Relaxed structures: Ba3Hf3Sb2P4

In Ba3Hf3Sb2P4, every Ba atom was replaced by Ca or Sr. Each began in the structure of Ba3Hf3Sb2P4, and the atoms and the lattice relaxed within its symmetry.

Ba3Hf3Sb2P4 (P-1), relaxed in WC (SIESTA):
{"group": "P-1", "cell": {"a": 6.969, "b": 7.03, "c": 7.652, "alpha": 99.11, "beta": 98.18, "gamma": 119.46}, "sites": [["Ba", "1d", 0.5, 0, 0], ["Ba", "2i", 0.1349, 0.3167, 0.9917], ["Hf", "1g", 0, 0.5, 0.5], ["Hf", "2i", 0.3086, 0.1168, 0.4985], ["P", "2i", 0.0566, 0.8893, 0.6918], ["P", "2i", 0.2738, 0.7594, 0.3089], ["Sb", "2i", 0.4142, 0.563, 0.7025]]}

Ca3Hf3Sb2P4 (P-1), relaxed in r2SCAN (our DFT code):
{"group": "P-1", "cell": {"a": 6.858, "b": 6.882, "c": 7.149, "alpha": 99.18, "beta": 99.0, "gamma": 119.68}, "sites": [["Ca", "1d", 0.5, 0, 0], ["Ca", "2i", 0.1324, 0.3161, 0.9953], ["Hf", "1g", 0, 0.5, 0.5], ["Hf", "2i", 0.3136, 0.1277, 0.497], ["P", "2i", 0.0686, 0.9009, 0.7158], ["P", "2i", 0.2647, 0.7552, 0.2844], ["Sb", "2i", 0.4195, 0.5719, 0.7334]]}

Ca3Hf3Sb2P4 (P-1), relaxed in PBEsol (our DFT code):
{"group": "P-1", "cell": {"a": 6.752, "b": 6.773, "c": 7.07, "alpha": 99.12, "beta": 98.94, "gamma": 119.47}, "sites": [["Ca", "1d", 0.5, 0, 0], ["Ca", "2i", 0.1288, 0.3137, 0.9929], ["Hf", "1g", 0, 0.5, 0.5], ["Hf", "2i", 0.3117, 0.1252, 0.4947], ["P", "2i", 0.0692, 0.9009, 0.7181], ["P", "2i", 0.2658, 0.752, 0.2823], ["Sb", "2i", 0.4215, 0.5706, 0.7347]]}

Ca3Hf3Sb2P4 (P-1), relaxed in HSE06 (our DFT code):
{"group": "P-1", "cell": {"a": 6.85, "b": 6.876, "c": 7.163, "alpha": 99.18, "beta": 98.97, "gamma": 119.67}, "sites": [["Ca", "1d", 0.5, 0, 0], ["Ca", "2i", 0.1324, 0.316, 0.995], ["Hf", "1g", 0, 0.5, 0.5], ["Hf", "2i", 0.3136, 0.1277, 0.4969], ["P", "2i", 0.0684, 0.9006, 0.7159], ["P", "2i", 0.2646, 0.7549, 0.2843], ["Sb", "2i", 0.4197, 0.5721, 0.7333]]}

Ca3Hf3Sb2P4 (P-1), relaxed in WC (SIESTA):
{"group": "P-1", "cell": {"a": 6.757, "b": 6.775, "c": 7.077, "alpha": 99.08, "beta": 99.0, "gamma": 119.47}, "sites": [["Ca", "1d", 0.5, 0, 0], ["Ca", "2i", 0.1276, 0.313, 0.9931], ["Hf", "1g", 0, 0.5, 0.5], ["Hf", "2i", 0.3118, 0.1253, 0.4944], ["P", "2i", 0.0694, 0.9011, 0.7174], ["P", "2i", 0.2663, 0.7524, 0.283], ["Sb", "2i", 0.4208, 0.5702, 0.7349]]}

Sr3Hf3Sb2P4 (P-1), relaxed in PBEsol (our DFT code):
{"group": "P-1", "cell": {"a": 6.881, "b": 6.916, "c": 7.341, "alpha": 99.16, "beta": 98.6, "gamma": 119.55}, "sites": [["Hf", "1g", 0, 0.5, 0.5], ["Hf", "2i", 0.3105, 0.1214, 0.4973], ["P", "2i", 0.0629, 0.8952, 0.7056], ["P", "2i", 0.2689, 0.7561, 0.2948], ["Sb", "2i", 0.4176, 0.5675, 0.7168], ["Sr", "1d", 0.5, 0, 0], ["Sr", "2i", 0.1358, 0.3173, 0.9925]]}

Sr3Hf3Sb2P4 (P-1), relaxed in HSE06 (our DFT code):
{"group": "P-1", "cell": {"a": 6.978, "b": 7.015, "c": 7.434, "alpha": 99.2, "beta": 98.65, "gamma": 119.72}, "sites": [["Hf", "1g", 0, 0.5, 0.5], ["Hf", "2i", 0.3123, 0.1242, 0.4985], ["P", "2i", 0.0632, 0.8959, 0.704], ["P", "2i", 0.2681, 0.7588, 0.2963], ["Sb", "2i", 0.4155, 0.5685, 0.7172], ["Sr", "1d", 0.5, 0, 0], ["Sr", "2i", 0.1385, 0.3191, 0.9949]]}

Sr3Hf3Sb2P4 (P-1), relaxed in WC (SIESTA):
{"group": "P-1", "cell": {"a": 6.88, "b": 6.916, "c": 7.35, "alpha": 99.12, "beta": 98.64, "gamma": 119.52}, "sites": [["Hf", "1g", 0, 0.5, 0.5], ["Hf", "2i", 0.3103, 0.1212, 0.497], ["P", "2i", 0.0629, 0.8952, 0.7049], ["P", "2i", 0.2695, 0.7563, 0.2956], ["Sb", "2i", 0.417, 0.5672, 0.7172], ["Sr", "1d", 0.5, 0, 0], ["Sr", "2i", 0.135, 0.3169, 0.9927]]}

Sr3Hf3Sb2P4 (P-1), held on the lattice of Ba3Hf3Sb2P4, relaxed in r2SCAN (our DFT code):
{"group": "P-1", "cell": {"a": 7.085, "b": 7.139, "c": 7.757, "alpha": 99.1, "beta": 98.26, "gamma": 119.74}, "sites": [["Hf", "1g", 0, 0.5, 0.5], ["Hf", "2i", 0.3118, 0.1232, 0.4993], ["P", "2i", 0.0611, 0.8944, 0.6977], ["P", "2i", 0.2688, 0.7626, 0.3024], ["Sb", "2i", 0.4128, 0.5688, 0.7137], ["Sr", "1d", 0.5, 0, 0], ["Sr", "2i", 0.143, 0.3214, 0.9967]]}

Sr3Hf3Sb2P4 (P-1), held on the lattice of Ba3Hf3Sb2P4, relaxed in PBEsol (our DFT code):
{"group": "P-1", "cell": {"a": 6.963, "b": 7.019, "c": 7.655, "alpha": 99.1, "beta": 98.14, "gamma": 119.55}, "sites": [["Hf", "1g", 0, 0.5, 0.5], ["Hf", "2i", 0.3103, 0.1207, 0.4983], ["P", "2i", 0.0603, 0.8934, 0.7003], ["P", "2i", 0.2691, 0.7592, 0.2999], ["Sb", "2i", 0.4156, 0.568, 0.7133], ["Sr", "1d", 0.5, 0, 0], ["Sr", "2i", 0.1397, 0.3192, 0.9936]]}

Sr3Hf3Sb2P4 (P-1), held on the lattice of Ba3Hf3Sb2P4, relaxed in HSE06 (our DFT code):
{"group": "P-1", "cell": {"a": 7.076, "b": 7.134, "c": 7.736, "alpha": 99.15, "beta": 98.25, "gamma": 119.72}, "sites": [["Hf", "1g", 0, 0.5, 0.5], ["Hf", "2i", 0.3115, 0.1225, 0.4994], ["P", "2i", 0.0607, 0.894, 0.6983], ["P", "2i", 0.2685, 0.7619, 0.3018], ["Sb", "2i", 0.4135, 0.569, 0.7137], ["Sr", "1d", 0.5, 0, 0], ["Sr", "2i", 0.1433, 0.3215, 0.9962]]}

Sr3Hf3Sb2P4 (P-1), held on the lattice of Ba3Hf3Sb2P4, relaxed in WC (SIESTA):
{"group": "P-1", "cell": {"a": 6.968, "b": 7.031, "c": 7.653, "alpha": 99.13, "beta": 98.16, "gamma": 119.46}, "sites": [["Hf", "1g", 0, 0.5, 0.5], ["Hf", "2i", 0.3097, 0.1198, 0.4981], ["P", "2i", 0.0601, 0.8932, 0.6996], ["P", "2i", 0.2696, 0.7594, 0.3007], ["Sb", "2i", 0.4152, 0.5678, 0.7132], ["Sr", "1d", 0.5, 0, 0], ["Sr", "2i", 0.139, 0.3187, 0.993]]}
